Relaxed structures: SnGeSe3

In SnGeSe3, a fraction x of the Ge atoms was replaced by Si. Every composition used one cell of 20 atoms with 4 of these sites, and the atoms and the lattice relaxed.

Sn4SiGe3Se12 (P1), relaxed in rVV10:
20
Lattice="7.5491 -0.0105 -0.0341 -0.0147 10.575 0.0021 -1.8827 0.0041 7.1135" pbc="T T T"
Ge 2.424 8.406 0.005
Se 7.073 3.386 0.454
Se 5.636 10.485 0.669
Se 3.261 3.178 1.199
Sn 6.121 6.244 1.73
Sn 0.521 0.958 1.822
Se 3.283 8.383 2.335
Se 0.997 5.29 2.9
Se -0.398 8.666 3.116
Ge 4.144 3.121 3.501
Si 1.492 7.448 3.552
Se 6.132 1.882 3.997
Se 4.705 5.344 4.236
Se 2.319 2.078 4.758
Sn 5.122 9.64 5.274
Sn -0.448 4.334 5.39
Se 2.359 7.434 5.762
Se 0.013 0.082 6.435
Se -1.449 7.18 6.625
Ge 3.209 2.145 7.058

Sn2SiGeSe6 (P21), relaxed in rVV10:
{"group": "P2_1", "cell": {"a": 7.303, "b": 10.627, "c": 7.542, "beta": 105.15}, "sites": [["Ge", "2a", 0.2513, 0.294, 0.3223], ["Se", "2a", 0.0627, 0.2024, 0.5169], ["Se", "2a", 0.155, 0.5052, 0.2273], ["Se", "2a", 0.177, 0.1785, 0.0406], ["Se", "2a", 0.3176, 0.8188, 0.9437], ["Se", "2a", 0.3412, 0.5005, 0.7656], ["Se", "2a", 0.4192, 0.7914, 0.4809], ["Si", "2a", 0.25, 0.704, 0.6774], ["Sn", "2a", 0.0113, 0.9158, 0.1328], ["Sn", "2a", 0.4921, 0.0894, 0.8713]]}

Sn4Si3GeSe12 (P1), relaxed in rVV10:
20
Lattice="7.5428 -0.0091 -0.0295 -0.0127 10.6932 0.0013 -1.8779 0.0031 6.9837" pbc="T T T"
Ge 5.115 2.205 -0.019
Se 7.083 3.441 0.539
Se 5.635 10.645 0.627
Se 3.273 3.147 1.295
Sn 6.133 6.207 1.615
Sn 0.505 0.85 1.874
Se 3.269 8.424 2.177
Se 0.991 5.394 2.881
Se -0.41 8.776 2.974
Si 4.163 3.14 3.482
Si 1.472 7.572 3.454
Se 6.038 1.922 3.978
Se 4.661 5.305 4.101
Se 2.352 2.232 4.664
Sn 5.164 9.799 5.121
Sn -0.486 4.44 5.351
Se 2.329 7.636 5.67
Se 0.044 10.669 6.377
Se -1.35 7.276 6.451
Si 0.527 8.486 6.946

SnSiSe3 (P21/c), relaxed in rVV10:
{"group": "P2_1/c", "cell": {"a": 7.523, "b": 10.817, "c": 7.157, "beta": 105.51}, "sites": [["Se", "4e", 0.051, 0.6784, 0.9161], ["Se", "4e", 0.2348, 0.5073, 0.4161], ["Se", "4e", 0.4845, 0.2158, 0.6874], ["Si", "4e", 0.3185, 0.7098, 0.4932], ["Sn", "4e", 0.1318, 0.0737, 0.2747]]}
